Relaxed structures: LaYGeO5

One point defect at a time was put into LaYGeO5: Ge vacancy (site 1 of 2); H interstitial. The perfect cell has 32 atoms. Its lattice was held, and the atoms relaxed.

LaYGeO5 (Pc), relaxed in r2SCAN:
{"group": "Pc", "cell": {"a": 9.385, "b": 7.227, "c": 6.952, "beta": 106.23}, "sites": [["Ge", "2a", 0.1979, 0.3319, 0.4772], ["Ge", "2a", 0.8029, 0.1571, 0.5279], ["La", "2a", 0.5119, 0.3753, 0.231], ["La", "2a", 0.8728, 0.3782, 0.0561], ["O", "2a", 0.1143, 0.1885, 0.273], ["O", "2a", 0.122, 0.4555, 0.9998], ["O", "2a", 0.2081, 0.1628, 0.6675], ["O", "2a", 0.3819, 0.1176, 0.0538], ["O", "2a", 0.3918, 0.361, 0.5169], ["O", "2a", 0.6013, 0.3559, 0.9296], ["O", "2a", 0.6146, 0.1005, 0.5008], ["O", "2a", 0.781, 0.3331, 0.3394], ["O", "2a", 0.8991, 0.2978, 0.7268], ["O", "2a", 0.8996, 0.0334, 0.9869], ["Y", "2a", 0.1306, 0.1079, 0.9435], ["Y", "2a", 0.4702, 0.1184, 0.7699]]}

A neutral Ge vacancy (site 1 of 2) in LaYGeO5 (Pc), 32-atom cell, spin-polarized, relaxed in r2SCAN:
31
Lattice="2.1078 0 -6.6246 0 -7.2272 0 -9.3819 0 -0.2333" pbc="T T T"
O -3.722 -0.718 -6.764
O -3.666 -4.616 -6.283
Y 0.694 -6.724 -6.217
O -5.576 -2.399 -5.741
Y -2.853 -6.371 -5.182
O -6.944 -5.052 -5.005
La -3.246 -2.655 -4.97
O 0.92 -1.21 -4.797
O -0.519 -6.087 -4.351
La -6.942 -2.718 -3.831
O -2.393 -0.848 -3.767
Ge -6.411 -6.041 -3.651
O -2.607 -4.596 -3.564
O -4.714 -6.501 -3.529
O -0.145 -3.167 -3.5
Ge -0.873 -4.693 -3.372
O -7.44 -0.176 -3.315
O -4.69 -2.579 -2.989
Y -0.342 -0.913 -2.858
O -6.558 -4.804 -2.379
O -0.554 -5.512 -1.784
Y -3.785 -0.88 -1.809
O -8.016 -2.197 -1.71
La -4.185 -4.487 -1.586
O -1.694 -1.053 -1.127
O -1.138 -4.662 -0.712
La -8.016 -4.515 -0.509
Ge -7.526 -1.15 -0.387
O -8.524 -6.976 -0.287
O -3.554 -6.384 -0.343
O -3.679 -2.53 -0.245

A neutral Ge vacancy (site 1 of 2) in LaYGeO5 (Pc), 32-atom cell, spin-polarized, relaxed in PBE:
31
Lattice="2.087 0 -6.6848 0 -7.2479 0 -9.4929 0 -0.3001" pbc="T T T"
O -3.836 -0.688 -6.848
O -3.77 -4.651 -6.356
Y 0.636 -6.786 -6.299
O -5.684 -2.42 -5.839
Y -2.922 -6.387 -5.258
O -7.012 -5.009 -5.068
La -3.338 -2.664 -5.086
O 0.955 -1.187 -4.818
O -0.566 -6.112 -4.422
La -7.027 -2.712 -3.897
O -2.442 -0.874 -3.853
Ge -6.487 -6.039 -3.723
O -4.783 -6.536 -3.588
O -2.66 -4.587 -3.624
O -0.138 -3.166 -3.561
Ge -0.908 -4.693 -3.432
O -7.559 -0.161 -3.39
O -4.774 -2.586 -3.068
Y -0.384 -0.926 -2.966
O -6.637 -4.809 -2.414
O -0.534 -5.526 -1.823
O -8.123 -2.201 -1.776
Y -3.852 -0.912 -1.847
La -4.276 -4.492 -1.623
O -1.725 -1.049 -1.2
O -1.094 -4.728 -0.702
La -8.102 -4.537 -0.54
O -3.601 -6.41 -0.378
Ge -7.634 -1.143 -0.432
O -8.651 -6.978 -0.312
O -3.811 -2.568 -0.319

A neutral H interstitial in LaYGeO5 (Pc), 32-atom cell, spin-polarized, relaxed in r2SCAN:
33
Lattice="2.1078 0 -6.6246 0 -7.2272 0 -9.3819 0 -0.2333" pbc="T T T"
O -3.598 -0.671 -6.692
O -6.252 -6.867 -6.546
Ge 0.228 -2.688 -6.471
O -3.732 -4.638 -6.26
Y 0.882 -6.768 -5.954
O -5.547 -2.365 -5.791
Y -2.916 -6.334 -5.061
O -6.922 -4.865 -5.048
La -3.256 -2.701 -4.972
O 0.169 -1.632 -4.968
O -0.674 -6.108 -4.384
O -7.556 -0.107 -3.982
La -7.065 -2.669 -3.925
Ge -6.467 -6.001 -3.777
O -2.518 -0.868 -3.623
O -4.787 -6.462 -3.475
O -2.593 -4.578 -3.415
Ge -0.889 -4.949 -3.046
O -4.824 -2.552 -2.979
Y -0.384 -0.847 -2.859
O 0.018 -3.497 -2.81
O -6.721 -4.867 -2.416
O -7.864 -1.812 -1.797
Y -3.845 -0.921 -1.79
O -0.457 -6.06 -1.749
La -4.454 -4.454 -1.65
O -1.627 -1.225 -0.995
La -8.273 -4.401 -0.661
O -3.501 -6.368 -0.345
O -3.696 -2.626 -0.26
Ge -7.42 -1.024 -0.313
H -2.883 -5.546 -0.22
O -1.84 -4.519 -0.089

A neutral H interstitial in LaYGeO5 (Pc), 32-atom cell, spin-polarized, relaxed in PBE:
33
Lattice="2.087 0 -6.6848 0 -7.2479 0 -9.4929 0 -0.3001" pbc="T T T"
O -3.692 -0.679 -6.765
O -6.392 -6.858 -6.682
O 0.297 -4.596 -6.698
Ge 0.185 -2.719 -6.569
O -3.805 -4.651 -6.338
Y 0.848 -6.823 -6.014
O -5.689 -2.368 -5.892
Y -2.976 -6.346 -5.138
O -6.96 -4.822 -5.116
La -3.385 -2.717 -5.052
O 0.205 -1.655 -5.037
O -0.733 -6.161 -4.453
O -7.674 -0.098 -4.097
La -7.16 -2.659 -3.982
Ge -6.562 -6.01 -3.851
O -2.575 -0.899 -3.697
O -4.863 -6.479 -3.524
O -2.649 -4.579 -3.483
Ge -0.917 -4.949 -3.113
O -4.905 -2.557 -3.035
Y -0.437 -0.845 -2.917
O 0.002 -3.483 -2.85
O -6.828 -4.876 -2.454
O -7.97 -1.812 -1.868
O -0.446 -6.072 -1.811
Y -3.882 -0.936 -1.838
La -4.563 -4.479 -1.697
O -1.675 -1.182 -1.039
La -8.411 -4.422 -0.722
O -3.569 -6.359 -0.399
Ge -7.517 -1.015 -0.366
H -2.895 -5.567 -0.259
O -3.734 -2.666 -0.301
